Relaxed structures: La4Sc

Films of La4Sc with (101) faces were cut to different thicknesses. Each has the bulk's composition, and bare surfaces. Indices refer to the conventional cell of the ordered crystal (I4/mmm). On the cubic axes of the simpler crystal in which Sc and La aren't told apart, (101) is of the type {551}. The in-plane lattice was held at the bulk's, and all atoms relaxed.

La4Sc (I4/mmm), relaxed in PBEsol:
{"group": "I4/mmm", "cell": {"a": 3.609, "c": 24.317}, "sites": [["La", "4e", 0, 0, 0.1953], ["La", "4e", 0, 0, 0.4072], ["Sc", "2a", 0, 0, 0]]}

The (101) surface of La4Sc (I4/mmm), 3.6 Å film, relaxed in r2SCAN:
5
Lattice="3.72 0 0 -1.86 12.5671 0 0 0 15.9129" pbc="T T F"
La 1.86 6.233 6.663
La 0 9.053 7.77
Sc 1.86 12.021 7.956
La 1.86 2.422 8.143
La 0 5.242 9.25

The (101) surface of La4Sc (I4/mmm), 3.6 Å film, relaxed in PBEsol:
5
Lattice="3.6093 0 0 -1.8046 12.2922 0 0 0 15.9129" pbc="T T F"
La 1.805 6.117 6.696
La 0 8.846 7.808
Sc 1.805 11.758 7.956
La 1.805 2.378 8.105
La 0 5.107 9.217

The (101) surface of La4Sc (I4/mmm), 7.2 Å film, relaxed in r2SCAN:
10
Lattice="3.72 0 0 -1.86 12.5671 0 0 0 19.4887" pbc="T T F"
La 1.86 1.885 6.516
La 1.86 7.715 7.435
Sc 1.86 11.774 7.955
La 0 4.474 8.515
La 1.86 1.498 9.676
La 0 9.43 9.813
La 1.86 6.455 10.974
Sc 1.86 11.722 11.534
La 0 3.214 12.054
La 0 9.044 12.973

The (101) surface of La4Sc (I4/mmm), 7.2 Å film, relaxed in PBEsol:
10
Lattice="3.6093 0 0 -1.8046 12.2922 0 0 0 19.4887" pbc="T T F"
La 1.805 1.91 6.635
La 1.805 7.422 7.502
Sc 1.805 11.55 8.054
La 0 4.437 8.5
La 1.805 1.542 9.722
La 0 9.147 9.767
La 1.805 6.252 10.989
Sc 1.805 11.432 11.435
La 0 3.267 11.987
La 0 8.78 12.854

The (101) surface of La4Sc (I4/mmm), 10.7 Å film, relaxed in r2SCAN:
15
Lattice="3.72 0 0 -1.86 12.5671 0 0 0 23.0645" pbc="T T F"
La 1.86 1.868 6.581
La 1.86 7.634 7.299
Sc 1.86 11.738 7.792
La 0 4.443 8.515
La 0 9.507 9.657
La 1.86 1.421 9.8
La 1.86 6.655 10.826
Sc 1.86 11.475 11.532
La 0 3.727 12.238
La 0 8.961 13.265
La 1.86 0.875 13.408
La 1.86 5.939 14.549
Sc 1.86 11.212 15.273
La 0 2.748 15.766
La 0 8.514 16.483

The (101) surface of La4Sc (I4/mmm), 10.7 Å film, relaxed in PBEsol:
15
Lattice="3.6093 0 0 -1.8046 12.2922 0 0 0 23.0645" pbc="T T F"
La 1.805 1.946 6.707
La 1.805 7.328 7.408
Sc 1.805 11.587 7.94
La 0 4.328 8.645
La 0 9.245 9.633
La 1.805 1.436 9.921
La 1.805 6.497 10.874
Sc 1.805 11.224 11.532
La 0 3.658 12.191
La 0 8.72 13.144
La 1.805 0.911 13.431
La 1.805 5.828 14.419
Sc 1.805 10.86 15.124
La 0 2.828 15.657
La 0 8.209 16.357
